Relaxed structures: HfSnSe3Te

The amount of Cl in HfSnSe3Te was varied, by putting it in place of one Se atom (site 1 of 3) in cells of 54, 24 and 12 atoms. In each cell the atoms and the lattice relaxed.

Cl substituting for Se (site 1 of 3) in HfSnSe3Te (P3m1), 3.7% Cl, relaxed in PBE+D3(BJ) (VASP):
{"group": "R3m", "cell": {"a": 11.463, "c": 37.274}, "sites": [["Cl", "3a", 0, 0, 0.7623], ["Hf", "9b", 0.1107, 0.5553, 0.5602], ["Hf", "9b", 0.111, 0.222, 0.227], ["Hf", "9b", 0.1111, 0.2222, 0.56], ["Se", "3a", 0, 0, 0.0974], ["Se", "3a", 0, 0, 0.2671], ["Se", "3a", 0, 0, 0.4316], ["Se", "3a", 0, 0, 0.5999], ["Se", "3a", 0, 0, 0.9334], ["Se", "9b", 0.2176, 0.1088, 0.0102], ["Se", "9b", 0.2193, 0.1096, 0.6789], ["Se", "9b", 0.2221, 0.4441, 0.0116], ["Se", "18c", 0.0001, 0.3331, 0.6002], ["Se", "18c", 0.0009, 0.3319, 0.7643], ["Sn", "9b", 0.1002, 0.5501, 0.3857], ["Sn", "9b", 0.1105, 0.221, 0.3881], ["Sn", "9b", 0.1109, 0.5555, 0.7211], ["Te", "9b", 0.2219, 0.1109, 0.8436], ["Te", "9b", 0.2219, 0.4437, 0.1768], ["Te", "9b", 0.2219, 0.1109, 0.1771]]}

Cl substituting for Se (site 1 of 3) in HfSnSe3Te (P3m1), 8.33% Cl, relaxed in PBE+D3(BJ) (VASP):
{"group": "P3m1", "cell": {"a": 7.653, "c": 12.437}, "sites": [["Cl", "1a", 0, 0, 0.3781], ["Hf", "1c", "2/3", "1/3", 0.987], ["Hf", "3d", 0.1667, 0.3334, 0.9859], ["Se", "1a", 0, 0, 0.8665], ["Se", "1b", "1/3", "2/3", 0.6408], ["Se", "3d", 0.0032, 0.5016, 0.3721], ["Se", "3d", 0.3291, 0.1646, 0.6297], ["Se", "3d", 0.5005, 0.001, 0.8663], ["Sn", "1c", "2/3", "1/3", 0.5001], ["Sn", "3d", 0.1732, 0.3465, 0.508], ["Te", "1b", "1/3", "2/3", 0.1345], ["Te", "3d", 0.333, 0.1665, 0.1357]]}

Cl substituting for Se (site 1 of 3) in HfSnSe3Te (P3m1), 16.7% Cl, relaxed in PBE+D3(BJ) (VASP):
12
Lattice="3.8322 0 0 -1.9161 3.3188 0 0 0 24.9918" pbc="T T T"
Te 0 2.213 1.623
Cl 1.916 1.106 4.593
Sn 0 0 6.43
Se 0 2.213 8.003
Se 1.916 1.106 10.89
Hf 0 0 12.375
Te 0 2.213 14.231
Se 1.916 1.106 17.162
Sn 0 0 18.764
Se 0 2.213 20.357
Se 1.916 1.106 23.267
Hf 0 0 24.752
